Relaxed structures: Ba2ZrPdO6

In Ba2ZrPdO6, a fraction x of the Ba atoms was replaced by Sr. Every composition used one cell of 10 atoms with 2 of these sites, and the atoms and the lattice relaxed.

Ba2ZrPdO6 (Fm-3m), relaxed in r2SCAN+D3(BJ) (our DFT code):
{"group": "Fm-3m", "cell": {"a": 8.166}, "sites": [["Ba", "8c", 0.25, 0.25, 0.25], ["O", "24e", 0, 0, 0.2458], ["Pd", "4a", 0, 0, 0], ["Zr", "4b", 0, 0, 0.5]]}

Ba2ZrPdO6 (Fm-3m), relaxed in mBEEF (VASP):
{"group": "Fm-3m", "cell": {"a": 8.201}, "sites": [["Ba", "8c", 0.25, 0.25, 0.25], ["O", "24e", 0, 0, 0.246], ["Pd", "4a", 0, 0, 0], ["Zr", "4b", 0, 0, 0.5]]}

Ba2ZrPdO6 (Fm-3m), relaxed in LC-ωPBE (our DFT code):
{"group": "Fm-3m", "cell": {"a": 8.12}, "sites": [["Ba", "8c", 0.25, 0.25, 0.25], ["O", "24e", 0, 0, 0.2444], ["Pd", "4a", 0, 0, 0], ["Zr", "4b", 0, 0, 0.5]]}

BaSrZrPdO6 (F-43m), relaxed in PBEsol (our DFT code):
{"group": "F-43m", "cell": {"a": 8.071}, "sites": [["Ba", "4c", 0.25, 0.25, 0.25], ["O", "24f", 0, 0, 0.2453], ["Pd", "4a", 0, 0, 0], ["Sr", "4d", 0.25, 0.25, 0.75], ["Zr", "4b", 0, 0, 0.5]]}

BaSrZrPdO6 (F-43m), relaxed in LDA (VASP):
{"group": "F-43m", "cell": {"a": 8.006}, "sites": [["Ba", "4c", 0.25, 0.25, 0.25], ["O", "24f", 0, 0, 0.2448], ["Pd", "4a", 0, 0, 0], ["Sr", "4d", 0.25, 0.25, 0.75], ["Zr", "4b", 0, 0, 0.5]]}

BaSrZrPdO6 (F-43m), relaxed in r2SCAN+D3(BJ) (our DFT code):
{"group": "F-43m", "cell": {"a": 8.095}, "sites": [["Ba", "4c", 0.25, 0.25, 0.25], ["O", "24f", 0, 0, 0.2454], ["Pd", "4a", 0, 0, 0], ["Sr", "4d", 0.25, 0.25, 0.75], ["Zr", "4b", 0, 0, 0.5]]}

BaSrZrPdO6 (F-43m), relaxed in mBEEF (VASP):
{"group": "F-43m", "cell": {"a": 8.131}, "sites": [["Ba", "4c", 0.25, 0.25, 0.25], ["O", "24f", 0, 0, 0.2456], ["Pd", "4a", 0, 0, 0], ["Sr", "4d", 0.25, 0.25, 0.75], ["Zr", "4b", 0, 0, 0.5]]}

BaSrZrPdO6 (F-43m), relaxed in LC-ωPBE (our DFT code):
{"group": "F-43m", "cell": {"a": 8.055}, "sites": [["Ba", "4c", 0.25, 0.25, 0.25], ["O", "24f", 0, 0, 0.2442], ["Pd", "4a", 0, 0, 0], ["Sr", "4d", 0.25, 0.25, 0.75], ["Zr", "4b", 0, 0, 0.5]]}

BaSrZrPdO6 (F-43m), relaxed in HSE06 (our DFT code):
{"group": "F-43m", "cell": {"a": 8.084}, "sites": [["Ba", "4c", 0.25, 0.25, 0.25], ["O", "24f", 0, 0, 0.2449], ["Pd", "4a", 0, 0, 0], ["Sr", "4d", 0.25, 0.25, 0.75], ["Zr", "4b", 0, 0, 0.5]]}

Sr2ZrPdO6 (Fm-3m), unstable to distortion according to a learned potential, relaxed in r2SCAN+D3(BJ) (our DFT code):
{"group": "Fm-3m", "cell": {"a": 8.02}, "sites": [["O", "24e", 0, 0, 0.245], ["Pd", "4a", 0, 0, 0], ["Sr", "8c", 0.25, 0.25, 0.25], ["Zr", "4b", 0, 0, 0.5]]}

Sr2ZrPdO6 (Fm-3m), unstable to distortion according to a learned potential, relaxed in mBEEF (VASP):
{"group": "Fm-3m", "cell": {"a": 8.058}, "sites": [["O", "24e", 0, 0, 0.2452], ["Pd", "4a", 0, 0, 0], ["Sr", "8c", 0.25, 0.25, 0.25], ["Zr", "4b", 0, 0, 0.5]]}

Sr2ZrPdO6 (Fm-3m), unstable to distortion according to a learned potential, relaxed in LC-ωPBE (our DFT code):
{"group": "Fm-3m", "cell": {"a": 7.986}, "sites": [["O", "24e", 0, 0, 0.2439], ["Pd", "4a", 0, 0, 0], ["Sr", "8c", 0.25, 0.25, 0.25], ["Zr", "4b", 0, 0, 0.5]]}
